Crystal record: MnFeNi6 (Pmm2)

MnFeNi6 was derived from MnCoNi6 (Pmm2; itself made from Ni3Fe by substitution) by replacing Co by Fe.

Method
VASP relaxed the cell in PBEsol, with PBE PAW potentials (Mn_pv, Fe, Ni), a 500 eV cutoff, Gaussian smearing of 0.1 eV. A copy was also relaxed with the machine-learned potential MACE-MPA-0.

Computing times, on virtual CPUs of a shared server
Method | k-points | One run
PBEsol (VASP) | 10×8×10 | 2.8 min on 8 CPUs
MACE-MPA-0 | n/a | under 1 s on 1 CPU
One run is the wall time to compute the 8-atom cell from scratch, at fixed geometry with those k-points, plus any analysis of its bands, orbitals and charges, which differs between methods.

The density of states is a broadened average over interpolated bands, and can be 20% or more from the value at the Fermi level itself. The formation energy's elemental references include antiferromagnetic fcc Mn. Bulk MnFeNi6 was computed with parallel spins. At its relaxed geometry under PBEsol, one antiparallel start ends about 35 meV per magnetic atom higher, and no other order was tried.

Structure
The crystal is orthorhombic (Pmm2). Its primitive cell in POSCAR format:
MnFeNi6
1.0
0 4.0149 0
4.9522 0 0
0 0 -4.3008
Mn Fe Ni
1 1 6
Direct
0 0.5 0.8331
0.5 0 0.1647
0 0 0.8299
0.5 0.5 0.1746
0.5 0.2461 0.6662
0 0.7498 0.3327
0 0.2502 0.3327
0.5 0.7539 0.6662

Properties
Formation energy (eV/atom): PBEsol gives −0.053, MACE-MPA-0 gives −0.074
Spin moment per atom (μB): PBEsol gives 1.14
Volume per atom (Å³): PBEsol gives 10.69, MACE-MPA-0 gives 11.26
Bulk modulus (GPa): MACE-MPA-0 gives 185
Density of states at E_F (states/eV per atom): PBEsol gives 1.02

It has no band gap in PBEsol, and the states at the Fermi level are mainly Ni d.

Stability
At 0 K, MACE-MPA-0 finds no imaginary vibration in a supercell of 64 atoms.